Computed properties of Sr2SCl2 (R-3m)

Sr2SCl2 was derived from Sr2SeBr2 (R-3m) by replacing Se by S, then replacing Br by Cl.

How was it computed?
HSE06+D3: hybrid DFT (VASP), gave the structure
r2SCAN+D3(BJ): meta-GGA DFT (our DFT code), relaxed for itself
RPA@r2SCAN: random-phase approximation (VASP), at the HSE06+D3 geometry

Computing times, on virtual CPUs of a shared AMD EPYC server
Method | k-points | One run
HSE06+D3 (VASP) | 4×4×4 | not given
r2SCAN+D3(BJ) (our DFT code) | 6×6×6 | 20 s on 1 CPU
r2SCAN+rVV10 (VASP) | 6×6×6 | not given
B1WC (VASP) | 4×4×4 | not given
RPA@r2SCAN (VASP) | n/a | not given
HSE06+BSE (VASP) | 6×6×6 | not given
One run is the wall time to compute the 5-atom cell from scratch, at fixed geometry with those k-points, plus any analysis of its bands, orbitals and charges, which differs between methods. Semilocal runs correct the energies, forces and stresses of HSE06+D3 (VASP) for a coarse k-mesh, and a single run's time leaves them out. The time of a method with +BSE in its name includes its semilocal bands and screening, but not the run whose gap it borrows. The RPA's time for a cell covers about twenty starts of its program, on the primitive cell and several k-meshes, which count as one run.

The formation energy's elemental references include the S8 molecule. The RPA's numerical error is about 5 meV per atom in a crystal with a clear gap and 15 in one without, or at times three times that, so it doesn't resolve smaller differences. HSE06+D3 (VASP): In tests on layered crystals, this functional mostly had a layer's own lattice within 1%, but put the layers 2 to 3% too far apart. The HSE06+D3 k-mesh is coarse, which can put its gap about 0.05 eV off.

Where are the atoms?
The crystal is trigonal (R-3m). Its primitive cell in POSCAR format:
Sr2SCl2
1.0
2.1658 -3.7512 0
4.3315 0 0
-2.1658 1.2504 9.3123
S Cl Sr
1 2 2
Direct
0 0 0
0.2207 0.2207 0.6621
0.7793 0.7793 0.3379
0.395 0.395 0.185
0.605 0.605 0.815

What does the calculation predict?
Property | Method and value
Band gap (eV) | HSE06+D3 gives 4.91, r2SCAN+D3(BJ) gives 4.25
Formation energy (eV/atom) | r2SCAN+D3(BJ) gives −2.723, RPA@r2SCAN gives −2.676
Volume per atom (Å³) | HSE06+D3 gives 30.26, r2SCAN+D3(BJ) gives 29.71
Harmonic-mean electron mass (m_e) | r2SCAN+D3(BJ) gives 0.713

In HSE06+D3 the gap is indirect; the valence edge is mainly S p; the conduction edge is mainly Sr d. The machine-learned potential PET-OMAD-S+D3(BJ) disagrees on the volume per atom, giving 27.47 Å³. Excitons were added by the Bethe-Salpeter equation (HSE06+BSE, in VASP), on PBEsol bands moved rigidly to the gap of HSE06+D3. In tests, such excitons' binding energies lay up to 35% above those of published calculations. The ions are held still. In a polar crystal their screening weakens the real binding, at times severalfold if it is well under 1 eV. The equation's k-mesh and limited bands can put its refractive index 5% off, or 10% near the absorption edge. HSE06's gap is often 1 to 3 eV too narrow in a wide-gap crystal, and about 1 eV in a thin film, which puts the excitons too low by as much, and an index up to 15% too high. In HSE06+BSE, the lowest direct exciton's binding energy is 1.02 eV, the lowest bright exciton's energy is 4.26 eV and the mean refractive index at 589 nm is 1.99. The binding energy counts from the smallest direct gap, and that exciton is dark or weak. The cohesive energies that follow leave out zero-point motion and spin-orbit coupling. Auxiliary-field quantum Monte Carlo (AFQMC, in our DFT code with VASP) gives a cohesive energy of 4.47 ± 0.09 eV/atom at the HSE06+D3 geometry, while PBEsol gives 4.41, r2SCAN gives 4.47, Hartree-Fock gives 3.43 and the RPA on Hartree-Fock's orbitals gives 4.32.

What is known of its stability?
At 0 K, HSE06+D3 finds no imaginary vibration at the zone centre.